Relaxed structures: Hf2Ti4NbN7

The amount of Zr in Hf2Ti4NbN7 was varied, by putting it in place of one Ti atom (site 4 of 4) in cells of 28 and 14 atoms. In each cell the atoms and the lattice relaxed.

Hf2Ti4NbN7 (I4mm), relaxed in r2SCAN:
{"group": "I4mm", "cell": {"a": 3.086, "c": 30.62}, "sites": [["Hf", "2a", 0, 0, 0.5742], ["Hf", "2a", 0, 0, 0.8555], ["N", "2a", 0, 0, 0.074], ["N", "2a", 0, 0, 0.2145], ["N", "2a", 0, 0, 0.3552], ["N", "2a", 0, 0, 0.5009], ["N", "2a", 0, 0, 0.6452], ["N", "2a", 0, 0, 0.7837], ["N", "2a", 0, 0, 0.9262], ["Nb", "2a", 0, 0, 0.9959], ["Ti", "2a", 0, 0, 0.1489], ["Ti", "2a", 0, 0, 0.2801], ["Ti", "2a", 0, 0, 0.4314], ["Ti", "2a", 0, 0, 0.7144]]}

Hf2Ti4NbN7 (I4mm), relaxed in PBEsol:
{"group": "I4mm", "cell": {"a": 3.068, "c": 30.324}, "sites": [["Hf", "2a", 0, 0, 0.5738], ["Hf", "2a", 0, 0, 0.8554], ["N", "2a", 0, 0, 0.074], ["N", "2a", 0, 0, 0.2145], ["N", "2a", 0, 0, 0.3556], ["N", "2a", 0, 0, 0.5], ["N", "2a", 0, 0, 0.6455], ["N", "2a", 0, 0, 0.7833], ["N", "2a", 0, 0, 0.9269], ["Nb", "2a", 0, 0, 0.997], ["Ti", "2a", 0, 0, 0.1479], ["Ti", "2a", 0, 0, 0.2811], ["Ti", "2a", 0, 0, 0.4305], ["Ti", "2a", 0, 0, 0.7145]]}

Hf2Ti4NbN7 (I4mm), relaxed in HSE06:
{"group": "I4mm", "cell": {"a": 3.075, "c": 30.451}, "sites": [["Hf", "2a", 0, 0, 0.5732], ["Hf", "2a", 0, 0, 0.856], ["N", "2a", 0, 0, 0.0744], ["N", "2a", 0, 0, 0.2144], ["N", "2a", 0, 0, 0.355], ["N", "2a", 0, 0, 0.5007], ["N", "2a", 0, 0, 0.645], ["N", "2a", 0, 0, 0.7836], ["N", "2a", 0, 0, 0.9264], ["Nb", "2a", 0, 0, 0.9961], ["Ti", "2a", 0, 0, 0.1491], ["Ti", "2a", 0, 0, 0.2797], ["Ti", "2a", 0, 0, 0.4322], ["Ti", "2a", 0, 0, 0.7144]]}

Zr substituting for Ti (site 4 of 4) in Hf2Ti4NbN7 (I4mm), 12.5% Zr, relaxed in r2SCAN:
28
Lattice="-3.1051 3.1051 0 -3.1052 -3.1052 0 1.5526 1.5526 15.3797" pbc="T T T"
Nb -3.105 0 0.065
Nb 0 0 0.066
Ti -1.553 -1.553 2.052
Zr -1.553 1.553 2.129
N -3.105 0 2.286
N 0 0 2.287
N -1.553 -1.553 4.483
Hf -3.105 0 4.501
Hf 0 0 4.501
N -1.553 1.553 4.506
N -3.105 0 6.677
N 0 0 6.677
Ti -1.553 -1.553 6.784
Ti -1.553 1.553 6.78
N -1.553 -1.553 8.794
Ti -3.105 0 8.788
Ti 0 0 8.791
N -1.553 1.553 8.794
Ti -1.553 -1.553 10.799
Ti -1.553 1.553 10.802
N -3.105 0 10.902
N 0 0 10.911
N -1.553 -1.553 13.076
Hf -3.105 0 13.084
Hf 0 0 13.096
N -1.553 1.553 13.077
N -3.105 0 15.286
N 0 0 15.322

Zr substituting for Ti (site 4 of 4) in Hf2Ti4NbN7 (I4mm), 12.5% Zr, relaxed in PBEsol:
28
Lattice="-3.0863 3.0863 0 -3.0863 -3.0863 0 1.5431 1.5431 15.2376" pbc="T T T"
Nb -3.086 0 0.037
Nb 0 0 0.038
Ti -1.543 -1.543 2.078
Zr -1.543 1.543 2.132
N -3.086 0 2.235
N 0 0 2.237
N -1.543 -1.543 4.423
Hf -3.086 0 4.453
Hf 0 0 4.453
N -1.543 1.543 4.463
N -3.086 0 6.625
N 0 0 6.625
Ti -1.543 -1.543 6.692
Ti -1.543 1.543 6.686
N -1.543 -1.543 8.712
Ti -3.086 0 8.707
Ti 0 0 8.71
N -1.543 1.543 8.713
Ti -1.543 -1.543 10.729
Ti -1.543 1.543 10.734
N -3.086 0 10.791
N 0 0 10.802
N -1.543 -1.543 12.957
Hf -3.086 0 12.968
Hf 0 0 12.983
N -1.543 1.543 12.96
N -3.086 0 15.166
N 0 0 15.216

Zr substituting for Ti (site 4 of 4) in Hf2Ti4NbN7 (I4mm), 25% Zr, relaxed in r2SCAN:
14
Lattice="0 -3.123 0 -3.123 0 0 1.5615 -1.5615 -15.4507" pbc="T T T"
Nb -1.561 -1.561 -15.433
Zr 0 -3.123 -13.332
N -1.561 -1.561 -13.131
N 0 -3.123 -10.911
Hf -1.561 -1.561 -10.869
N -1.561 -1.561 -8.719
Ti 0 -3.123 -8.622
N 0 -3.123 -6.61
Ti -1.561 -1.561 -6.619
Ti 0 -3.123 -4.607
N -1.561 -1.561 -4.509
N 0 -3.123 -2.335
Hf -1.561 -1.561 -2.334
N -1.561 -1.561 -0.125

Zr substituting for Ti (site 4 of 4) in Hf2Ti4NbN7 (I4mm), 25% Zr, relaxed in PBEsol:
14
Lattice="0 -3.1043 0 -3.1043 0 0 1.5522 -1.5522 -15.31" pbc="T T T"
Zr 0 -3.104 -13.182
N -1.552 -1.552 -13.045
N 0 -3.104 -10.814
Hf -1.552 -1.552 -10.779
Ti 0 -3.104 -8.569
N -1.552 -1.552 -8.631
N 0 -3.104 -6.55
Ti -1.552 -1.552 -6.557
Ti 0 -3.104 -4.539
N -1.552 -1.552 -4.475
N 0 -3.104 -2.309
Hf -1.552 -1.552 -2.306
N -1.552 -1.552 -0.097
Nb 0 -3.104 -0.007

Zr substituting for Ti (site 4 of 4) in Hf2Ti4NbN7 (I4mm), 25% Zr, relaxed in HSE06:
14
Lattice="0 -3.113 0 -3.113 0 0 1.5565 -1.5565 -15.353" pbc="T T T"
Nb -1.556 -1.556 -15.348
Zr 0 -3.113 -13.258
N -1.556 -1.556 -13.062
N 0 -3.113 -10.843
Hf -1.556 -1.556 -10.816
N -1.556 -1.556 -8.665
Ti 0 -3.113 -8.555
N 0 -3.113 -6.561
Ti -1.556 -1.556 -6.581
Ti 0 -3.113 -4.58
N -1.556 -1.556 -4.478
N 0 -3.113 -2.333
Hf -1.556 -1.556 -2.287
N -1.556 -1.556 -0.106
